Computed properties of LuBiAl2O6 (R3)

This crystal was modelled from InAlO3 (R3c; itself made from In2O3 by substitution) by replacing In by Bi, then replacing 50% of the Bi by Lu in an ordered pattern.

Structure relaxed by PBE in the program VASP. Also run on that structure: the hybrid HSE06@PBE (GPAW). Relaxed separately: the machine-learned potential SevenNet-0.

Computing times, on virtual CPUs of a shared server
Method | k-points | One run
PBE (VASP) | 5×5×5 | not given
r2SCAN (VASP) | 5×5×5 | not given
HSE06@PBE (GPAW) | 3×3×3 | 2.3 min on 2 CPUs
SevenNet-0 | n/a | under 1 s on 1 CPU
One run is the wall time to compute the 10-atom cell from scratch, at fixed geometry with those k-points, plus any analysis of its bands, orbitals and charges, which differs between methods.

The HSE06@PBE k-mesh misses a band edge, which was reached by a step of 0.90 eV along the PBE bands. Spin-orbit coupling is left out of the properties listed below, though the crystal holds Bi.

The crystal is trigonal (R3). Its primitive cell in POSCAR format:
LuBiAl2O6
1.0
2.6709 1.5421 4.4001
-2.6709 1.5421 4.4001
0 -3.0841 4.4001
O Al Lu Bi
6 2 1 1
Direct
0.9622 0.8435 0.417
0.8435 0.417 0.9622
0.417 0.9622 0.8435
0.9151 0.32 0.486
0.486 0.9151 0.32
0.32 0.486 0.9151
0.6487 0.6487 0.6487
0.1483 0.1483 0.1483
0.8771 0.8771 0.8771
0.3821 0.3821 0.3821

Property | Method and value
Band gap (eV) | PBE gives 3.00, HSE06@PBE gives 4.25
Formation energy (eV/atom) | PBE gives −2.641, SevenNet-0 gives −2.714
Volume per atom (Å³) | PBE gives 10.87, SevenNet-0 gives 10.77
Mean static permittivity | PBE gives 30.8
Bulk modulus (GPa) | PBE gives 144, SevenNet-0 gives 143
Harmonic-mean electron mass (m_e) | PBE gives 0.457

In PBE the gap is indirect; the valence edge is mainly O p; the conduction edge is mainly Bi p.

At 0 K, PBE finds no imaginary vibration at the zone centre. Its PBE energy of mixing from BiAlO3 and LuAlO3 in the R3c structure is +18 meV/atom.